Relaxed structures: CoPd2PtTe6

Hydrostatic pressure was applied to CoPd2PtTe6. The atoms and the lattice relaxed at each pressure.

CoPd2PtTe6 (R-3), relaxed in AM05 (VASP):
{"group": "R-3", "cell": {"a": 6.9, "c": 16.211}, "sites": [["Co", "3a", 0, 0, 0], ["Pd", "6c", 0, 0, 0.3281], ["Pt", "3b", 0, 0, 0.5], ["Te", "18f", 0.0058, 0.3147, 0.9172]]}

CoPd2PtTe6 (R-3), relaxed in SOGGA (VASP):
{"group": "R-3", "cell": {"a": 6.874, "c": 16.053}, "sites": [["Co", "3a", 0, 0, 0], ["Pd", "6c", 0, 0, 0.3276], ["Pt", "3b", 0, 0, 0.5], ["Te", "18f", 0.0073, 0.3147, 0.9162]]}

CoPd2PtTe6 (R-3), relaxed in r2SCAN+rVV10 (our DFT code):
{"group": "R-3", "cell": {"a": 6.919, "c": 16.51}, "sites": [["Co", "3a", 0, 0, 0], ["Pd", "6c", 0, 0, 0.3287], ["Pt", "3b", 0, 0, 0.5], ["Te", "18f", 0.0054, 0.3157, 0.9173]]}

CoPd2PtTe6 (R-3), relaxed in HSE12s (our DFT code):
{"group": "R-3", "cell": {"a": 6.905, "c": 16.641}, "sites": [["Co", "3a", 0, 0, 0], ["Pd", "6c", 0, 0, 0.3287], ["Pt", "3b", 0, 0, 0.5], ["Te", "18f", 0.0026, 0.3167, 0.9184]]}

CoPd2PtTe6 (R-3), at 0.5 GPa, relaxed in r2SCAN (our DFT code):
{"group": "R-3", "cell": {"a": 6.937, "c": 16.622}, "sites": [["Co", "3a", 0, 0, 0], ["Pd", "6c", 0, 0, 0.3288], ["Pt", "3b", 0, 0, 0.5], ["Te", "18f", 0.0044, 0.3156, 0.9179]]}

CoPd2PtTe6 (R-3), at 0.5 GPa, relaxed in PBEsol (our DFT code):
{"group": "R-3", "cell": {"a": 6.892, "c": 16.174}, "sites": [["Co", "3a", 0, 0, 0], ["Pd", "6c", 0, 0, 0.3279], ["Pt", "3b", 0, 0, 0.5], ["Te", "18f", 0.0072, 0.3149, 0.9165]]}

CoPd2PtTe6 (R-3), at 0.5 GPa, relaxed in SOGGA (VASP):
{"group": "R-3", "cell": {"a": 6.864, "c": 16.012}, "sites": [["Co", "3a", 0, 0, 0], ["Pd", "6c", 0, 0, 0.3275], ["Pt", "3b", 0, 0, 0.5], ["Te", "18f", 0.0077, 0.3147, 0.916]]}

CoPd2PtTe6 (R-3), at 0.5 GPa, relaxed in r2SCAN+rVV10 (our DFT code):
{"group": "R-3", "cell": {"a": 6.908, "c": 16.456}, "sites": [["Co", "3a", 0, 0, 0], ["Pd", "6c", 0, 0, 0.3286], ["Pt", "3b", 0, 0, 0.5], ["Te", "18f", 0.006, 0.3157, 0.917]]}

CoPd2PtTe6 (R-3), at 0.5 GPa, relaxed in HSE06 (our DFT code):
{"group": "R-3", "cell": {"a": 6.904, "c": 16.501}, "sites": [["Co", "3a", 0, 0, 0], ["Pd", "6c", 0, 0, 0.3285], ["Pt", "3b", 0, 0, 0.5], ["Te", "18f", 0.0036, 0.3156, 0.9181]]}

CoPd2PtTe6 (R-3), at 0.5 GPa, relaxed in HSE12s (our DFT code):
{"group": "R-3", "cell": {"a": 6.894, "c": 16.578}, "sites": [["Co", "3a", 0, 0, 0], ["Pd", "6c", 0, 0, 0.3286], ["Pt", "3b", 0, 0, 0.5], ["Te", "18f", 0.0033, 0.3167, 0.918]]}

CoPd2PtTe6 (R-3), at 1 GPa, relaxed in r2SCAN (our DFT code):
{"group": "R-3", "cell": {"a": 6.926, "c": 16.563}, "sites": [["Co", "3a", 0, 0, 0], ["Pd", "6c", 0, 0, 0.3287], ["Pt", "3b", 0, 0, 0.5], ["Te", "18f", 0.0049, 0.3156, 0.9176]]}

CoPd2PtTe6 (R-3), at 1 GPa, relaxed in PBEsol (our DFT code):
{"group": "R-3", "cell": {"a": 6.883, "c": 16.127}, "sites": [["Co", "3a", 0, 0, 0], ["Pd", "6c", 0, 0, 0.3278], ["Pt", "3b", 0, 0, 0.5], ["Te", "18f", 0.0076, 0.3149, 0.9162]]}

CoPd2PtTe6 (R-3), at 1 GPa, relaxed in SOGGA (VASP):
{"group": "R-3", "cell": {"a": 6.855, "c": 15.969}, "sites": [["Co", "3a", 0, 0, 0], ["Pd", "6c", 0, 0, 0.3274], ["Pt", "3b", 0, 0, 0.5], ["Te", "18f", 0.008, 0.3146, 0.9157]]}

CoPd2PtTe6 (R-3), at 1 GPa, relaxed in r2SCAN+rVV10 (our DFT code):
{"group": "R-3", "cell": {"a": 6.899, "c": 16.403}, "sites": [["Co", "3a", 0, 0, 0], ["Pd", "6c", 0, 0, 0.3285], ["Pt", "3b", 0, 0, 0.5], ["Te", "18f", 0.0063, 0.3157, 0.9167]]}

CoPd2PtTe6 (R-3), at 1 GPa, relaxed in HSE06 (our DFT code):
{"group": "R-3", "cell": {"a": 6.894, "c": 16.438}, "sites": [["Co", "3a", 0, 0, 0], ["Pd", "6c", 0, 0, 0.3283], ["Pt", "3b", 0, 0, 0.5], ["Te", "18f", 0.0041, 0.3155, 0.9177]]}

CoPd2PtTe6 (R-3), at 1 GPa, relaxed in HSE12s (our DFT code):
{"group": "R-3", "cell": {"a": 6.885, "c": 16.512}, "sites": [["Co", "3a", 0, 0, 0], ["Pd", "6c", 0, 0, 0.3284], ["Pt", "3b", 0, 0, 0.5], ["Te", "18f", 0.0038, 0.3166, 0.9177]]}

CoPd2PtTe6 (R-3), at 1.5 GPa, relaxed in r2SCAN (our DFT code):
{"group": "R-3", "cell": {"a": 6.916, "c": 16.507}, "sites": [["Co", "3a", 0, 0, 0], ["Pd", "6c", 0, 0, 0.3286], ["Pt", "3b", 0, 0, 0.5], ["Te", "18f", 0.0054, 0.3156, 0.9173]]}

CoPd2PtTe6 (R-3), at 1.5 GPa, relaxed in PBEsol (our DFT code):
{"group": "R-3", "cell": {"a": 6.873, "c": 16.084}, "sites": [["Co", "3a", 0, 0, 0], ["Pd", "6c", 0, 0, 0.3277], ["Pt", "3b", 0, 0, 0.5], ["Te", "18f", 0.0079, 0.3148, 0.916]]}

CoPd2PtTe6 (R-3), at 1.5 GPa, relaxed in SOGGA (VASP):
{"group": "R-3", "cell": {"a": 6.846, "c": 15.929}, "sites": [["Co", "3a", 0, 0, 0], ["Pd", "6c", 0, 0, 0.3272], ["Pt", "3b", 0, 0, 0.5], ["Te", "18f", 0.0083, 0.3146, 0.9155]]}

CoPd2PtTe6 (R-3), at 1.5 GPa, relaxed in r2SCAN+rVV10 (our DFT code):
{"group": "R-3", "cell": {"a": 6.89, "c": 16.354}, "sites": [["Co", "3a", 0, 0, 0], ["Pd", "6c", 0, 0, 0.3284], ["Pt", "3b", 0, 0, 0.5], ["Te", "18f", 0.0067, 0.3156, 0.9165]]}

CoPd2PtTe6 (R-3), at 1.5 GPa, relaxed in HSE06 (our DFT code):
{"group": "R-3", "cell": {"a": 6.885, "c": 16.379}, "sites": [["Co", "3a", 0, 0, 0], ["Pd", "6c", 0, 0, 0.3282], ["Pt", "3b", 0, 0, 0.5], ["Te", "18f", 0.0046, 0.3154, 0.9174]]}

CoPd2PtTe6 (R-3), at 1.5 GPa, relaxed in HSE12s (our DFT code):
{"group": "R-3", "cell": {"a": 6.875, "c": 16.451}, "sites": [["Co", "3a", 0, 0, 0], ["Pd", "6c", 0, 0, 0.3283], ["Pt", "3b", 0, 0, 0.5], ["Te", "18f", 0.0042, 0.3165, 0.9174]]}

CoPd2PtTe6 (R-3), at 2 GPa, relaxed in r2SCAN (our DFT code):
{"group": "R-3", "cell": {"a": 6.906, "c": 16.454}, "sites": [["Co", "3a", 0, 0, 0], ["Pd", "6c", 0, 0, 0.3285], ["Pt", "3b", 0, 0, 0.5], ["Te", "18f", 0.0059, 0.3156, 0.917]]}

CoPd2PtTe6 (R-3), at 2 GPa, relaxed in PBEsol (our DFT code):
{"group": "R-3", "cell": {"a": 6.864, "c": 16.043}, "sites": [["Co", "3a", 0, 0, 0], ["Pd", "6c", 0, 0, 0.3275], ["Pt", "3b", 0, 0, 0.5], ["Te", "18f", 0.0082, 0.3148, 0.9158]]}

CoPd2PtTe6 (R-3), at 2 GPa, relaxed in AM05 (VASP):
{"group": "R-3", "cell": {"a": 6.86, "c": 16.022}, "sites": [["Co", "3a", 0, 0, 0], ["Pd", "6c", 0, 0, 0.3275], ["Pt", "3b", 0, 0, 0.5], ["Te", "18f", 0.0075, 0.3145, 0.9161]]}

CoPd2PtTe6 (R-3), at 2 GPa, relaxed in SOGGA (VASP):
{"group": "R-3", "cell": {"a": 6.837, "c": 15.891}, "sites": [["Co", "3a", 0, 0, 0], ["Pd", "6c", 0, 0, 0.3271], ["Pt", "3b", 0, 0, 0.5], ["Te", "18f", 0.0086, 0.3145, 0.9153]]}

CoPd2PtTe6 (R-3), at 2 GPa, relaxed in r2SCAN+rVV10 (our DFT code):
{"group": "R-3", "cell": {"a": 6.88, "c": 16.307}, "sites": [["Co", "3a", 0, 0, 0], ["Pd", "6c", 0, 0, 0.3283], ["Pt", "3b", 0, 0, 0.5], ["Te", "18f", 0.0071, 0.3156, 0.9163]]}

CoPd2PtTe6 (R-3), at 2 GPa, relaxed in HSE06 (our DFT code):
{"group": "R-3", "cell": {"a": 6.875, "c": 16.324}, "sites": [["Co", "3a", 0, 0, 0], ["Pd", "6c", 0, 0, 0.328], ["Pt", "3b", 0, 0, 0.5], ["Te", "18f", 0.005, 0.3154, 0.9172]]}

CoPd2PtTe6 (R-3), at 2 GPa, relaxed in HSE12s (our DFT code):
{"group": "R-3", "cell": {"a": 6.866, "c": 16.393}, "sites": [["Co", "3a", 0, 0, 0], ["Pd", "6c", 0, 0, 0.3282], ["Pt", "3b", 0, 0, 0.5], ["Te", "18f", 0.0047, 0.3165, 0.9171]]}
